Relaxed structures: Ag6SnSb

One point defect at a time was put into Ag6SnSb: Sn vacancy; Sb vacancy. The perfect cell has 32 atoms. Its lattice was held, and the atoms relaxed.

A neutral Sn vacancy in Ag6SnSb (P4/mmm), 32-atom cell, relaxed in r2SCAN:
{"group": "I4/mmm", "cell": {"a": 8.475, "c": 16.995}, "sites": [["Ag", "8f", 0.25, 0.25, 0.25], ["Ag", "8h", 0.2497, 0.2497, 0], ["Ag", "16n", 0, 0.2457, 0.3818], ["Ag", "16n", 0, 0.2507, 0.1252], ["Sb", "4d", 0, 0.5, 0.25], ["Sb", "4e", 0, 0, 0.2574], ["Sn", "2a", 0, 0, 0], ["Sn", "4c", 0, 0.5, 0]]}

A neutral Sn vacancy in Ag6SnSb (P4/mmm), 32-atom cell, relaxed in PBEsol:
{"group": "I4/mmm", "cell": {"a": 8.365, "c": 16.802}, "sites": [["Ag", "8f", 0.25, 0.25, 0.25], ["Ag", "8h", 0.2492, 0.2492, 0.5], ["Ag", "16n", 0, 0.2454, 0.381], ["Ag", "16n", 0, 0.2507, 0.125], ["Sb", "4d", 0, 0.5, 0.25], ["Sb", "4e", 0, 0, 0.2554], ["Sn", "2a", 0, 0, 0], ["Sn", "4c", 0, 0.5, 0]]}

A neutral Sb vacancy in Ag6SnSb (P4/mmm), 32-atom cell, relaxed in r2SCAN:
{"group": "I4/mmm", "cell": {"a": 8.475, "c": 16.995}, "sites": [["Ag", "8f", 0.25, 0.25, 0.25], ["Ag", "8h", 0.249, 0.249, 0.5], ["Ag", "16n", 0, 0.2442, 0.3785], ["Ag", "16n", 0, 0.2504, 0.1281], ["Sb", "2a", 0, 0, 0], ["Sb", "4c", 0, 0.5, 0], ["Sn", "4d", 0, 0.5, 0.25], ["Sn", "4e", 0, 0, 0.2545]]}

A neutral Sb vacancy in Ag6SnSb (P4/mmm), 32-atom cell, relaxed in PBEsol:
{"group": "I4/mmm", "cell": {"a": 8.365, "c": 16.802}, "sites": [["Ag", "8f", 0.25, 0.25, 0.25], ["Ag", "8h", 0.2482, 0.2482, 0.5], ["Ag", "16n", 0, 0.2446, 0.3781], ["Ag", "16n", 0, 0.2504, 0.1276], ["Sb", "2a", 0, 0, 0], ["Sb", "4c", 0, 0.5, 0], ["Sn", "4d", 0, 0.5, 0.25], ["Sn", "4e", 0, 0, 0.2536]]}
